Orthorhombic Sr3Co6Ge4P2 from first principles

The starting structure is that of SrNi2P2 (Immm), with Ni replaced by Co, and the P on one of its sites replaced by Ge.

Method
VASP relaxed the atoms and the lattice in PBE, with PBE PAW potentials (P, Co, Ge_d, Sr_sv), a 520 eV cutoff, Gaussian smearing of 0.1 eV and 7×7×7 k-points along the computed cell's own vectors. The spins are collinear and spin–orbit coupling is left out, so no moment has an orbital part. An atom's moment is the part within a sphere round it, so the atoms' moments needn't add up to the cell's. In a test, a search of spin orders like the one below ended with antiparallel spins for three in four known antiferromagnets, and with parallel ones for seven in eight ferromagnets.

Computing times, on virtual CPUs of a shared server
Method | k-points | Work | Runs | Total CPU time
PBE (VASP) | 7×7×7 | 1 cell of 15 atoms, relaxed | 9 | 13 h
A total includes any relaxation, mostly from another method's geometry, and further runs for band edges, spin states, other properties or references, whose cells and meshes can differ.

The PBE formation energy is against the pure elements, each relaxed by the same method, and has no fitted corrections. In a test on known compounds, such values lay typically 0.05 eV per atom from measured enthalpies, and over 0.18 in one case of ten. It doesn't show whether the crystal is stable against other compounds.

Results
Net spin moment of the 15-atom cell: PBE gives 1.47 μB
Formation energy: PBE gives −0.571 eV/atom
Volume: PBE gives 17.30 Å³ per atom

In PBE the state given has parallel spins, and no gap or one of under 0.1 eV. Its spins started with sizes of 2.5 μB on Co. The crystal was first relaxed from a start with parallel spins, and two other patterns of signs were then tried at that geometry. The first state is the one given. The nearest other had no atom with a moment of 0.1 μB or more, with a net moment of 0.00 μB for this cell, and lay 7 meV per atom of Co above it. So small a difference leaves the true order open. The relaxation kept the symmetry of the atoms and their starting spins. Any distortions of under 0.02 Å were then averaged out.

Structure
The crystal is orthorhombic, Immm (No. 71), with a = 3.967 Å, b = 10.913 Å, c = 11.986 Å. These and the sites are of the conventional cell, and the computed one has 15 atoms.

Element | Site | Position | Spin moment in PBE (μB)
P | 4g | 0, 0.3363, 0 | 0.00
Co | 8l | 0, 0.2489, 0.1632 | 0.26
Co | 4h | 1/2, 0.2461, 0 | 0.26
Ge | 8l | 0, 0.3651, 0.3290 | −0.01
Sr | 4i | 0, 0, 0.3492 | 0.00
Sr | 2a | 0, 0, 0 | 0.00